Trigonal Ga8Te3Se5 from first principles

The starting structure is that of GaSe (P6_3/mmc), with 3/8 of the Se replaced by Te in one ordered arrangement.

Method
VASP relaxed the cell in r2SCAN+D3(BJ), with PBE PAW potentials (Ga_d, Se, Te), a 450 eV cutoff, Gaussian smearing of 0.02 eV. A copy was also relaxed with rev-vdW-DF2 (VASP) and the machine-learned potential MACE-MPA-0+D3(BJ).

Computing times, on virtual CPUs of a shared Intel Xeon server
Method | k-points | One run
r2SCAN+D3(BJ) (VASP) | 8×8×1 | not given
r2SCAN+D3(BJ) (GPAW) | 8×8×1 | 9.8 min on 8 CPUs
rev-vdW-DF2 (VASP) | 8×8×1 | not given
r2SCAN+D3(BJ) (GPAW, second run) | 8×8×1 | 12 min on 8 CPUs
HSE06 (VASP) | 4×4×1 | not given
MACE-MPA-0+D3(BJ) | n/a | under 1 s on 1 CPU
One run is the wall time to compute the 16-atom cell from scratch, at fixed geometry with those k-points, plus any analysis of its bands, orbitals and charges, which differs between methods.

Structure
Trigonal, P3m1 (No. 156), with a = 3.878 Å, c = 32.769 Å
Ga 1b (1/3, 2/3, 0.0809), 1c (2/3, 1/3, 0.3343), 1c (2/3, 1/3, 0.4079), 1b (1/3, 2/3, 0.1552), 1b (1/3, 2/3, 0.5988), 1c (2/3, 1/3, 0.8397), 1c (2/3, 1/3, 0.9140), 1b (1/3, 2/3, 0.6728)
Se 1c (2/3, 1/3, 0.0474), 1c (2/3, 1/3, 0.1888), 1b (1/3, 2/3, 0.8062), 1c (2/3, 1/3, 0.7064), 1b (1/3, 2/3, 0.9476)
Te 1b (1/3, 2/3, 0.2933), 1b (1/3, 2/3, 0.4490), 1c (2/3, 1/3, 0.5578)

Stability
At 0 K, rev-vdW-DF2 finds no imaginary vibration at the zone centre.

Properties
Formation energy (eV/atom): r2SCAN+D3(BJ) gives −0.551, rev-vdW-DF2 gives −0.450, MACE-MPA-0+D3(BJ) gives −0.478
Bulk modulus (GPa): MACE-MPA-0+D3(BJ) gives 34